Relaxed structures: HfReS3Se

Shear strain was applied to HfReS3Se between [1-100] and [0001]. The strain is the decrease of the right angle between them, in hundredths of a radian. Only the atoms relaxed in the strained cells.

HfReS3Se (P3m1), +1.5% shear strain between [1-100] and [0001], relaxed in PBE+D3(BJ) (VASP):
{"group": "Cm", "cell": {"a": 5.885, "b": 3.397, "c": 11.969, "beta": 90.86}, "sites": [["Hf", "2a", 0.333, 0, 0.2413], ["Re", "2a", 0.1669, 0.5, 0.7528], ["S", "2a", 0.1631, 0.5, 0.111], ["S", "2a", 0.3301, 0, 0.6343], ["S", "2a", 0.337, 0, 0.8709], ["Se", "2a", 0.1699, 0.5, 0.3896]]}

HfReS3Se (P3m1), +3% shear strain between [1-100] and [0001], relaxed in PBE+D3(BJ) (VASP):
{"group": "Cm", "cell": {"a": 5.885, "b": 3.397, "c": 11.97, "beta": 91.72}, "sites": [["Hf", "2a", 0.3346, 0, 0.2412], ["Re", "2a", 0.1651, 0.5, 0.7529], ["S", "2a", 0.1614, 0.5, 0.1109], ["S", "2a", 0.3248, 0, 0.6344], ["S", "2a", 0.3386, 0, 0.871], ["Se", "2a", 0.1756, 0.5, 0.3896]]}

HfReS3Se (P3m1), +4.5% shear strain between [1-100] and [0001], relaxed in PBE+D3(BJ) (VASP):
{"group": "Cm", "cell": {"a": 5.886, "b": 3.397, "c": 11.972, "beta": 92.58}, "sites": [["Hf", "2a", 0.339, 0, 0.241], ["Re", "2a", 0.1605, 0.5, 0.7531], ["S", "2a", 0.1622, 0.5, 0.1107], ["S", "2a", 0.3167, 0, 0.6346], ["S", "2a", 0.3376, 0, 0.8712], ["Se", "2a", 0.184, 0.5, 0.3894]]}
